Relaxed structures: InAlPAs

In InAlPAs, every P atom was replaced by N or Sb. Each began in the structure of InAlPAs, and the atoms and the lattice relaxed within its symmetry.

InAlPAs (R3m), relaxed in PBEsol+D3(BJ) (VASP):
{"group": "R3m", "cell": {"a": 4.047, "c": 39.71}, "sites": [["Al", "3a", 0, 0, 0.2524], ["Al", "3a", 0, 0, 0.9954], ["As", "3a", 0, 0, 0.4393], ["As", "3a", 0, 0, 0.6816], ["In", "3a", 0, 0, 0.5045], ["In", "3a", 0, 0, 0.7471], ["P", "3a", 0, 0, 0.1935], ["P", "3a", 0, 0, 0.9361]]}

InAlNAs (R3m), unstable to distortion according to a learned potential, relaxed in r2SCAN (VASP):
{"group": "R3m", "cell": {"a": 3.718, "c": 37.248}, "sites": [["Al", "3a", 0, 0, 0.0183], ["Al", "3a", 0, 0, 0.7488], ["As", "3a", 0, 0, 0.3245], ["As", "3a", 0, 0, 0.5532], ["In", "3a", 0, 0, 0.2554], ["In", "3a", 0, 0, 0.4827], ["N", "3a", 0, 0, 0.0686], ["N", "3a", 0, 0, 0.7986]]}

InAlNAs (R3m), unstable to distortion according to a learned potential, relaxed in PBEsol (Quantum ESPRESSO):
{"group": "R3m", "cell": {"a": 3.694, "c": 37.375}, "sites": [["Al", "3a", 0, 0, 0.0188], ["Al", "3a", 0, 0, 0.7486], ["As", "3a", 0, 0, 0.3243], ["As", "3a", 0, 0, 0.5527], ["In", "3a", 0, 0, 0.2557], ["In", "3a", 0, 0, 0.4821], ["N", "3a", 0, 0, 0.0691], ["N", "3a", 0, 0, 0.7986]]}

InAlSbAs (R3m), relaxed in PBEsol+D3(BJ) (VASP):
{"group": "R3m", "cell": {"a": 4.276, "c": 42.146}, "sites": [["Al", "3a", 0, 0, 0.0031], ["Al", "3a", 0, 0, 0.2522], ["As", "3a", 0, 0, 0.4349], ["As", "3a", 0, 0, 0.6853], ["In", "3a", 0, 0, 0.4964], ["In", "3a", 0, 0, 0.7477], ["Sb", "3a", 0, 0, 0.1899], ["Sb", "3a", 0, 0, 0.9403]]}
